Relaxed structures from a DFT study of Be on Si's site in Si3N4 (P63/m)

They can include metastable forms and reference structures, such as a clean host or a free molecule. Learned potentials proposed many of the starting structures, and made any amorphous part.

A periodic cell (BeN48Si35, charge -1, net moment 1 μB), relaxed in HSE06:
84
Lattice="3.8028 -6.5866 5.8122 -7.6055 0 5.8122 -3.8028 -6.5866 -5.8122" pbc="T T T"
N -2.796 -8.74 -2.182
N -6.202 -6.385 -2.183
N -2.414 -4.608 -2.184
N -1.032 -10.985 -0.729
Si -3.59 -9.272 -0.729
N -5.182 -8.563 -0.729
N -9.001 -6.794 -0.729
N -1.41 -6.783 -0.723
Si -6.214 -5.424 -0.742
Si -1.587 -5.052 -0.74
N -4.804 -4.406 -0.738
N -1.378 -1.965 -0.735
Be -0.201 -10.581 0.726
N -7.6 -8.776 0.742
N -0.002 -8.786 0.726
N -2.819 -8.729 0.726
Si -6.008 -8.102 0.728
Si -8.983 -7.729 0.728
Si -1.42 -7.732 0.724
N -6.18 -6.376 0.721
N -2.418 -4.612 0.722
Si -4.007 -3.912 0.71
N -3.801 -2.195 0.703
Si -2.214 -1.501 0.72
Si -9.214 -5.053 2.142
Si -2.379 -11.989 2.171
Si -5.393 -11.652 2.19
N -3.806 -10.983 2.173
N -1.03 -10.988 2.18
Si -3.59 -9.277 2.18
N -5.18 -8.558 2.187
N -8.995 -6.795 2.189
N -1.414 -6.784 2.173
Si -6.219 -5.427 2.176
Si 1.402 -5.415 2.191
Si -1.582 -5.054 2.176
N -7.593 -4.393 2.194
N -4.809 -4.41 2.172
N 0.009 -4.382 2.178
Si -7.386 -2.685 2.18
Si 0.21 -2.664 2.178
N -1.38 -1.971 2.173
N -6.219 -11.199 3.637
Si -0.219 -10.523 3.569
N 0.003 -8.778 3.556
N -2.794 -8.744 3.632
Si -6.007 -8.101 3.641
Si 1.593 -8.091 3.623
Si -8.988 -7.736 3.637
Si -1.384 -7.741 3.622
N -6.177 -6.373 3.636
N 1.4 -6.376 3.63
N -2.424 -4.62 3.631
Si -4.006 -3.909 3.627
N -6.584 -2.171 3.633
N -3.8 -2.196 3.624
Si -2.211 -1.511 3.63
Si -5.178 -1.148 3.635
Si -7.82 -10.519 3.697
N -7.6 -8.774 3.712
Si -5.412 -11.639 5.123
N -3.791 -10.978 5.075
Si -3.583 -9.273 5.085
N -5.162 -8.543 5.09
N -1.416 -6.798 5.077
Si -6.212 -5.421 5.089
Si 1.425 -5.401 5.094
Si -1.585 -5.069 5.088
N -7.595 -4.384 5.092
N -4.811 -4.399 5.086
N -0.004 -4.394 5.083
Si -7.395 -2.666 5.084
N -6.207 -11.195 6.54
N -2.78 -8.762 6.539
Si -5.982 -8.093 6.541
Si -1.378 -7.739 6.535
N -6.168 -6.365 6.543
N 1.392 -6.38 6.537
N -2.428 -4.622 6.539
N -6.588 -2.164 6.537
Si -4.006 -3.907 6.551
N -5.162 -8.543 7.992
N -1.417 -6.796 7.989
N -4.806 -4.392 8.003

A periodic cell (BeN48Si35, charge -2), relaxed in HSE06:
84
Lattice="3.8028 -6.5866 5.8122 -7.6055 0 5.8122 -3.8028 -6.5866 -5.8122" pbc="T T T"
N -2.794 -8.747 -2.182
N -6.21 -6.389 -2.181
N -2.415 -4.607 -2.182
N -1.032 -10.984 -0.738
Si -3.581 -9.269 -0.721
N -5.182 -8.566 -0.732
N -9.008 -6.795 -0.731
N -1.415 -6.791 -0.727
Si -6.22 -5.426 -0.739
Si -1.593 -5.073 -0.74
N -4.807 -4.421 -0.727
N -1.372 -1.967 -0.727
Be -0.208 -10.495 0.73
N -7.604 -8.781 0.715
N -0.005 -8.778 0.729
N -2.809 -8.73 0.725
Si -6.009 -8.107 0.725
Si -1.344 -7.78 0.726
Si -8.986 -7.731 0.728
N -6.19 -6.38 0.724
N -2.416 -4.611 0.726
Si -4.006 -3.916 0.714
N -3.802 -2.197 0.732
Si -2.214 -1.503 0.722
Si -9.225 -5.052 2.14
Si -2.37 -11.988 2.171
Si -5.389 -11.65 2.193
N -3.802 -10.983 2.173
N -1.027 -10.989 2.19
Si -3.581 -9.27 2.173
N -5.177 -8.561 2.179
N -9.003 -6.793 2.184
N -1.422 -6.792 2.182
Si -6.227 -5.43 2.18
Si 1.399 -5.435 2.181
Si -1.584 -5.076 2.177
N -7.598 -4.393 2.195
N -4.811 -4.419 2.175
N 0.006 -4.391 2.18
Si -7.404 -2.679 2.18
Si 0.211 -2.674 2.182
N -1.377 -1.973 2.175
N -6.222 -11.199 3.635
Si -0.221 -10.513 3.579
N -7.603 -8.782 3.613
N -2.792 -8.752 3.634
Si -6.016 -8.117 3.637
Si 1.583 -8.106 3.626
Si -8.979 -7.742 3.635
Si -1.377 -7.749 3.628
N -6.184 -6.382 3.633
N 1.394 -6.386 3.628
N -2.423 -4.617 3.634
Si -4.008 -3.915 3.629
N -6.583 -2.18 3.634
N -3.803 -2.2 3.623
Si -2.212 -1.514 3.63
Si -5.183 -1.152 3.635
Si -7.827 -10.51 3.688
N 0 -8.784 3.657
Si -5.421 -11.636 5.126
N -3.795 -10.979 5.075
Si -3.599 -9.265 5.083
N -5.171 -8.549 5.085
N -1.424 -6.796 5.086
Si -6.216 -5.439 5.093
Si 1.433 -5.403 5.086
Si -1.581 -5.069 5.09
N -7.599 -4.394 5.092
N -4.814 -4.408 5.083
N 0 -4.395 5.084
Si -7.397 -2.676 5.086
N -6.217 -11.195 6.539
N -2.782 -8.77 6.54
Si -6.066 -8.144 6.539
Si -1.383 -7.744 6.538
N -6.169 -6.379 6.539
N 1.394 -6.381 6.535
N -2.425 -4.62 6.541
Si -4.009 -3.913 6.548
N -6.586 -2.175 6.539
N -5.17 -8.547 7.994
N -1.422 -6.796 7.991
N -4.812 -4.405 7.993

A periodic cell (BeN48Si35, net moment 2 μB), relaxed in DD-RSH-CAM:
84
Lattice="3.8028 -6.5866 5.8122 -7.6055 0 5.8122 -3.8028 -6.5866 -5.8122" pbc="T T T"
N -2.804 -8.756 -2.177
N -6.21 -6.381 -2.177
N -2.404 -4.611 -2.17
N -1.007 -11.013 -0.73
Si -3.607 -9.277 -0.727
N -5.191 -8.562 -0.729
N -9.029 -6.803 -0.724
N -1.416 -6.793 -0.722
Si -6.198 -5.428 -0.737
Si -1.584 -5.06 -0.718
N -4.801 -4.407 -0.734
N -1.39 -1.972 -0.734
Be -0.269 -10.535 0.726
N -7.602 -8.777 0.742
N 0.001 -8.773 0.728
N -2.822 -8.741 0.728
Si -6.011 -8.101 0.726
Si -8.991 -7.757 0.729
Si -1.444 -7.723 0.73
N -6.186 -6.373 0.725
N -2.416 -4.617 0.73
Si -4.001 -3.91 0.715
N -3.805 -2.196 0.707
Si -2.22 -1.502 0.722
Si -2.377 -11.998 2.171
Si -5.383 -11.658 2.169
N -3.8 -10.983 2.176
N -1.006 -11.018 2.181
Si -3.604 -9.275 2.181
N -5.193 -8.559 2.188
N -9.022 -6.806 2.185
N -1.42 -6.792 2.179
Si -6.201 -5.429 2.176
Si 1.403 -5.41 2.194
Si -9.163 -5.09 2.226
Si -1.583 -5.061 2.183
N -7.594 -4.393 2.184
N -4.808 -4.406 2.175
N 0.007 -4.389 2.178
Si -7.392 -2.677 2.18
Si 0.196 -2.67 2.181
N -1.387 -1.969 2.176
N -6.207 -11.195 3.622
Si -0.217 -10.525 3.577
N -2.8 -8.755 3.631
N -0.004 -8.786 3.556
Si -6.02 -8.101 3.639
Si 1.581 -8.097 3.625
Si -9.004 -7.757 3.647
Si -1.39 -7.749 3.627
N -6.185 -6.372 3.636
N 1.403 -6.382 3.625
N -2.419 -4.62 3.633
Si -3.999 -3.909 3.631
N -6.597 -2.176 3.632
N -3.809 -2.193 3.629
Si -2.218 -1.509 3.631
Si -5.191 -1.162 3.623
Si -7.819 -10.522 3.687
N -7.609 -8.778 3.707
Si -5.359 -11.674 5.038
N -3.792 -10.976 5.088
Si -3.588 -9.262 5.083
N -5.184 -8.565 5.095
N -1.416 -6.804 5.078
Si -6.207 -5.412 5.085
Si 1.427 -5.41 5.091
Si -1.58 -5.075 5.085
N -7.598 -4.389 5.089
N -4.808 -4.397 5.084
N 0.002 -4.399 5.085
Si -7.409 -2.669 5.085
N -6.202 -11.219 6.539
N -2.79 -8.766 6.539
Si -5.974 -8.06 6.54
Si -1.381 -7.745 6.532
N -6.158 -6.353 6.541
N 1.393 -6.381 6.536
N -2.421 -4.622 6.534
Si -4 -3.911 6.547
N -6.6 -2.171 6.538
N -5.185 -8.571 7.982
N -1.421 -6.802 7.986
N -4.801 -4.395 8.001

A periodic cell (BeN48Si35, charge -1, net moment 1 μB), relaxed in DD-RSH-CAM:
84
Lattice="3.8028 -6.5866 5.8122 -7.6055 0 5.8122 -3.8028 -6.5866 -5.8122" pbc="T T T"
N -2.801 -8.743 -2.183
N -6.201 -6.38 -2.181
N -2.411 -4.613 -2.185
N -1.028 -10.984 -0.734
Si -3.597 -9.272 -0.731
N -5.186 -8.559 -0.728
N -9.003 -6.8 -0.728
N -1.41 -6.79 -0.726
Si -6.211 -5.419 -0.74
Si -1.585 -5.058 -0.742
N -4.8 -4.405 -0.735
N -1.382 -1.962 -0.734
Be -0.196 -10.586 0.726
N -7.6 -8.777 0.74
N -0.001 -8.779 0.726
N -2.823 -8.733 0.725
Si -6.011 -8.097 0.728
Si -8.986 -7.736 0.728
Si -1.432 -7.73 0.724
N -6.18 -6.371 0.722
N -2.414 -4.616 0.722
Si -4.001 -3.911 0.711
N -3.801 -2.193 0.707
Si -2.216 -1.495 0.72
Si -9.21 -5.06 2.143
Si -2.376 -11.985 2.174
Si -5.389 -11.657 2.191
N -3.806 -10.982 2.174
N -1.026 -10.987 2.186
Si -3.596 -9.276 2.181
N -5.184 -8.554 2.186
N -8.997 -6.802 2.187
N -1.414 -6.79 2.175
Si -6.216 -5.422 2.176
Si 1.404 -5.41 2.191
Si -1.58 -5.059 2.176
N -7.592 -4.392 2.193
N -4.804 -4.408 2.173
N 0.008 -4.383 2.178
Si -7.392 -2.685 2.18
Si 0.203 -2.664 2.177
N -1.384 -1.967 2.173
N -6.216 -11.203 3.637
Si -0.214 -10.522 3.573
N 0.002 -8.778 3.556
N -2.8 -8.746 3.632
Si -6.011 -8.096 3.639
Si 1.588 -8.087 3.626
Si -8.99 -7.743 3.634
Si -1.386 -7.747 3.624
N -6.177 -6.368 3.635
N 1.402 -6.372 3.629
N -2.419 -4.624 3.631
Si -4 -3.909 3.628
N -6.589 -2.173 3.633
N -3.8 -2.196 3.625
Si -2.213 -1.506 3.631
Si -5.181 -1.153 3.635
Si -7.815 -10.518 3.694
N -7.6 -8.774 3.712
Si -5.407 -11.645 5.122
N -3.79 -10.977 5.076
Si -3.589 -9.272 5.085
N -5.168 -8.54 5.087
N -1.417 -6.802 5.078
Si -6.209 -5.415 5.087
Si 1.428 -5.397 5.093
Si -1.581 -5.073 5.089
N -7.596 -4.385 5.091
N -4.805 -4.398 5.085
N -0.003 -4.394 5.083
Si -7.401 -2.666 5.084
N -6.199 -11.2 6.539
N -2.786 -8.763 6.539
Si -5.974 -8.082 6.54
Si -1.381 -7.743 6.536
N -6.169 -6.358 6.542
N 1.395 -6.374 6.538
N -2.423 -4.625 6.539
N -6.593 -2.168 6.537
Si -3.999 -3.907 6.551
N -5.168 -8.54 7.994
N -1.418 -6.801 7.99
N -4.802 -4.392 8

A periodic cell (BeN48Si35, charge -2), relaxed in DD-RSH-CAM:
84
Lattice="3.8028 -6.5866 5.8122 -7.6055 0 5.8122 -3.8028 -6.5866 -5.8122" pbc="T T T"
N -2.798 -8.749 -2.185
N -6.208 -6.384 -2.178
N -2.413 -4.611 -2.184
N -1.028 -10.986 -0.745
Si -3.583 -9.27 -0.723
N -5.181 -8.561 -0.729
N -9.008 -6.802 -0.731
N -1.418 -6.795 -0.73
Si -6.216 -5.421 -0.736
Si -1.59 -5.076 -0.742
N -4.802 -4.418 -0.726
N -1.377 -1.962 -0.727
Be -0.202 -10.496 0.728
N -7.602 -8.781 0.716
N -0.004 -8.772 0.728
N -2.813 -8.734 0.725
Si -6.011 -8.103 0.727
Si -1.347 -7.783 0.723
Si -8.987 -7.737 0.727
N -6.188 -6.377 0.726
N -2.414 -4.616 0.724
Si -4.002 -3.916 0.716
N -3.802 -2.197 0.732
Si -2.217 -1.497 0.724
Si -9.22 -5.058 2.14
Si -2.37 -11.983 2.175
Si -5.389 -11.653 2.194
N -3.804 -10.983 2.174
N -1.025 -10.99 2.196
Si -3.584 -9.271 2.174
N -5.178 -8.557 2.179
N -9.004 -6.8 2.182
N -1.425 -6.796 2.179
Si -6.224 -5.426 2.181
Si 1.4 -5.432 2.182
Si -1.582 -5.08 2.176
N -7.596 -4.393 2.194
N -4.806 -4.417 2.178
N 0.005 -4.392 2.179
Si -7.409 -2.679 2.179
Si 0.205 -2.675 2.181
N -1.381 -1.967 2.177
N -6.22 -11.203 3.636
Si -0.217 -10.513 3.58
N -7.603 -8.781 3.614
N -2.796 -8.752 3.634
Si -6.018 -8.113 3.637
Si 1.579 -8.102 3.626
Si -1.379 -7.75 3.626
Si -8.981 -7.746 3.634
N -6.183 -6.378 3.634
N 1.395 -6.382 3.629
N -2.42 -4.62 3.632
Si -4.003 -3.914 3.631
N -6.589 -2.18 3.634
N -3.802 -2.2 3.625
Si -2.214 -1.51 3.633
Si -5.185 -1.157 3.635
Si -7.823 -10.51 3.684
N -0.002 -8.784 3.655
Si -5.415 -11.642 5.124
N -3.793 -10.979 5.076
Si -3.603 -9.266 5.083
N -5.175 -8.546 5.085
N -1.424 -6.801 5.087
Si -6.215 -5.434 5.094
Si 1.434 -5.398 5.086
Si -1.581 -5.074 5.089
N -7.6 -4.392 5.09
N -4.811 -4.407 5.084
N -0.003 -4.396 5.084
Si -7.403 -2.675 5.085
N -6.206 -11.204 6.538
N -2.787 -8.769 6.539
Si -6.067 -8.138 6.54
Si -1.385 -7.748 6.539
N -6.17 -6.373 6.539
N 1.396 -6.375 6.537
N -2.422 -4.624 6.54
Si -4.004 -3.913 6.548
N -6.592 -2.176 6.538
N -5.174 -8.545 7.995
N -1.422 -6.801 7.992
N -4.809 -4.406 7.991
